Relaxed structures: RbVO3

Films of RbVO3 with (010) faces were cut to different thicknesses. Each has the bulk's composition, and bare surfaces. The in-plane lattice was held at the bulk's, and all atoms relaxed.

RbVO3 (Pbcm), relaxed in r2SCAN (VASP):
{"group": "Pbcm", "cell": {"a": 5.306, "b": 11.381, "c": 5.702}, "sites": [["O", "4c", 0.4319, 0.75, 0], ["O", "4d", 0.1558, 0.1508, 0.25], ["O", "4d", 0.3982, 0.5357, 0.25], ["Rb", "4d", 0.0682, 0.6008, 0.75], ["V", "4d", 0.466, 0.1653, 0.25]]}

RbVO3 (Pbcm), relaxed in PBEsol (VASP):
{"group": "Pbcm", "cell": {"a": 5.276, "b": 11.307, "c": 5.711}, "sites": [["O", "4c", 0.4314, 0.75, 0], ["O", "4d", 0.1544, 0.1502, 0.25], ["O", "4d", 0.3978, 0.5347, 0.25], ["Rb", "4d", 0.0699, 0.6011, 0.75], ["V", "4d", 0.4663, 0.1653, 0.25]]}

The (010) surface of RbVO3 (Pbcm), 5.7 Å film, relaxed in r2SCAN (VASP):
10
Lattice="5.7018 0 0 0 5.3065 0 0 0 17.8679" pbc="T T F"
O 1.425 3.105 6.49
Rb 4.276 4.99 7.204
O 1.425 0.814 7.944
V 1.425 2.468 7.994
O 0 3.067 8.934
O 2.851 3.067 8.934
O 4.276 0.814 9.924
V 4.276 2.468 9.874
Rb 1.425 4.99 10.663
O 4.276 3.105 11.377

The (010) surface of RbVO3 (Pbcm), 5.7 Å film, relaxed in PBEsol (VASP):
10
Lattice="5.7111 0 0 0 5.2762 0 0 0 17.8679" pbc="T T F"
O 1.428 3.079 6.495
Rb 4.283 4.963 7.242
O 1.428 0.803 7.959
V 1.428 2.457 8.003
O 0 3.059 8.934
O 2.856 3.059 8.934
O 4.283 0.803 9.909
V 4.283 2.457 9.865
Rb 1.428 4.963 10.626
O 4.283 3.079 11.373

The (010) surface of RbVO3 (Pbcm), 11.3 Å film, relaxed in r2SCAN (VASP):
20
Lattice="5.7018 0 0 0 5.3065 0 0 0 23.5222" pbc="T T F"
O 1.425 3.098 6.472
Rb 4.276 5 7.199
O 1.425 0.797 7.887
V 1.425 2.447 7.968
O 2.872 3.036 8.89
O 5.681 3.036 8.89
V 4.276 2.485 9.872
O 4.276 0.835 10.008
Rb 1.425 4.925 10.631
O 4.276 3.194 11.356
O 1.425 2.113 12.167
Rb 4.276 0.382 12.891
O 1.425 4.472 13.514
V 1.425 2.821 13.65
O 0.021 2.27 14.632
O 2.83 2.27 14.632
V 4.276 2.86 15.554
O 4.276 4.51 15.636
Rb 1.425 0.306 16.323
O 4.276 2.208 17.05

The (010) surface of RbVO3 (Pbcm), 11.3 Å film, relaxed in PBEsol (VASP):
20
Lattice="5.7111 0 0 0 5.2762 0 0 0 23.5222" pbc="T T F"
O 1.428 3.07 6.49
Rb 4.283 4.982 7.261
O 1.428 0.787 7.92
V 1.428 2.437 7.992
O 2.878 3.032 8.902
O 5.688 3.032 8.902
V 4.283 2.482 9.879
O 4.283 0.832 10.021
Rb 1.428 4.888 10.638
O 4.283 3.187 11.363
O 1.428 2.089 12.159
Rb 4.283 0.388 12.884
O 1.428 4.444 13.501
V 1.428 2.794 13.644
O 0.023 2.245 14.62
O 2.833 2.245 14.62
V 4.283 2.839 15.53
O 4.283 4.489 15.602
Rb 1.428 0.294 16.261
O 4.283 2.206 17.033

The (010) surface of RbVO3 (Pbcm), 17.0 Å film, relaxed in r2SCAN (VASP):
30
Lattice="5.7018 0 0 0 5.3065 0 0 0 29.1764" pbc="T T F"
O 1.425 3.102 6.452
Rb 4.276 5.003 7.184
O 1.425 0.799 7.863
V 1.425 2.449 7.947
O 2.872 3.037 8.869
O 5.681 3.037 8.869
V 4.276 2.487 9.852
O 4.276 0.836 9.993
Rb 1.425 4.934 10.601
O 4.276 3.199 11.333
O 1.425 2.118 12.147
Rb 4.276 0.371 12.879
O 1.425 4.481 13.467
V 1.425 2.835 13.626
O 0 2.29 14.588
O 2.851 2.29 14.588
V 4.276 2.835 15.55
O 4.276 4.481 15.71
Rb 1.425 0.371 16.298
O 4.276 2.118 17.029
O 1.425 3.199 17.843
Rb 4.276 4.934 18.575
O 1.425 0.836 19.184
V 1.425 2.487 19.324
O 0.021 3.037 20.308
O 2.83 3.037 20.308
V 4.276 2.449 21.23
O 4.276 0.799 21.313
Rb 1.425 5.003 21.993
O 4.276 3.102 22.725

The (010) surface of RbVO3 (Pbcm), 17.0 Å film, relaxed in PBEsol (VASP):
30
Lattice="5.7111 0 0 0 5.2762 0 0 0 29.1764" pbc="T T F"
O 1.428 3.068 6.475
Rb 4.283 4.978 7.247
O 1.428 0.784 7.902
V 1.428 2.434 7.977
O 2.878 3.026 8.887
O 5.688 3.026 8.887
V 4.283 2.48 9.867
O 4.283 0.83 10.016
Rb 1.428 4.893 10.618
O 4.283 3.192 11.348
O 1.428 2.102 12.153
Rb 4.283 0.38 12.885
O 1.428 4.461 13.467
V 1.428 2.816 13.633
O 0 2.273 14.588
O 2.856 2.273 14.588
V 4.283 2.816 15.544
O 4.283 4.461 15.709
Rb 1.428 0.38 16.291
O 4.283 2.102 17.024
O 1.428 3.192 17.829
Rb 4.283 4.893 18.558
O 1.428 0.83 19.16
V 1.428 2.48 19.31
O 0.023 3.026 20.289
O 2.833 3.026 20.289
V 4.283 2.434 21.2
O 4.283 0.784 21.274
Rb 1.428 4.978 21.93
O 4.283 3.068 22.701

The (010) surface of RbVO3 (Pbcm), 22.6 Å film, relaxed in r2SCAN (VASP):
40
Lattice="5.7018 0 0 0 5.3065 0 0 0 34.8306" pbc="T T F"
O 1.425 3.108 6.41
Rb 4.276 5.005 7.136
O 1.425 0.803 7.82
V 1.425 2.453 7.905
O 2.872 3.041 8.826
O 5.68 3.041 8.826
V 4.276 2.492 9.811
O 4.276 0.842 9.956
Rb 1.425 4.936 10.563
O 4.276 3.208 11.29
O 1.425 2.116 12.115
Rb 4.276 0.372 12.844
O 1.425 4.481 13.431
V 1.425 2.835 13.593
O 0 2.292 14.556
O 2.851 2.292 14.556
V 4.276 2.833 15.52
O 4.276 4.479 15.69
Rb 1.425 0.366 16.267
O 4.276 2.109 16.994
O 1.425 3.198 17.836
Rb 4.276 4.94 18.564
O 1.425 0.827 19.141
V 1.425 2.473 19.31
O 0 3.014 20.275
O 2.851 3.014 20.275
V 4.276 2.472 21.238
O 4.276 0.825 21.4
Rb 1.425 4.934 21.987
O 4.276 3.191 22.715
O 1.425 2.099 23.54
Rb 4.276 0.371 24.267
O 1.425 4.465 24.875
V 1.425 2.814 25.02
O 0.021 2.266 26.005
O 2.829 2.266 26.005
V 4.276 2.853 26.926
O 4.276 4.503 27.011
Rb 1.425 0.302 27.694
O 4.276 2.198 28.42

The (010) surface of RbVO3 (Pbcm), 22.6 Å film, relaxed in PBEsol (VASP):
40
Lattice="5.7111 0 0 0 5.2762 0 0 0 34.8306" pbc="T T F"
O 1.428 3.078 6.468
Rb 4.283 4.988 7.24
O 1.428 0.793 7.895
V 1.428 2.443 7.97
O 2.878 3.036 8.881
O 5.688 3.036 8.881
V 4.283 2.489 9.86
O 4.283 0.84 10.01
Rb 1.428 4.901 10.61
O 4.283 3.201 11.341
O 1.428 2.106 12.143
Rb 4.283 0.384 12.878
O 1.428 4.465 13.456
V 1.428 2.819 13.622
O 0 2.277 14.578
O 2.856 2.277 14.578
V 4.283 2.817 15.536
O 4.283 4.462 15.708
Rb 1.428 0.375 16.273
O 4.283 2.099 17.012
O 1.428 3.178 17.819
Rb 4.283 4.902 18.558
O 1.428 0.814 19.123
V 1.428 2.459 19.295
O 0 2.999 20.253
O 2.855 2.999 20.253
V 4.283 2.457 21.208
O 4.283 0.812 21.374
Rb 1.428 4.892 21.953
O 4.283 3.17 22.688
O 1.428 2.075 23.49
Rb 4.283 0.375 24.22
O 1.428 4.437 24.821
V 1.428 2.787 24.971
O 0.023 2.24 25.95
O 2.833 2.24 25.95
V 4.283 2.833 26.861
O 4.283 4.483 26.936
Rb 1.428 0.288 27.591
O 4.283 2.198 28.362
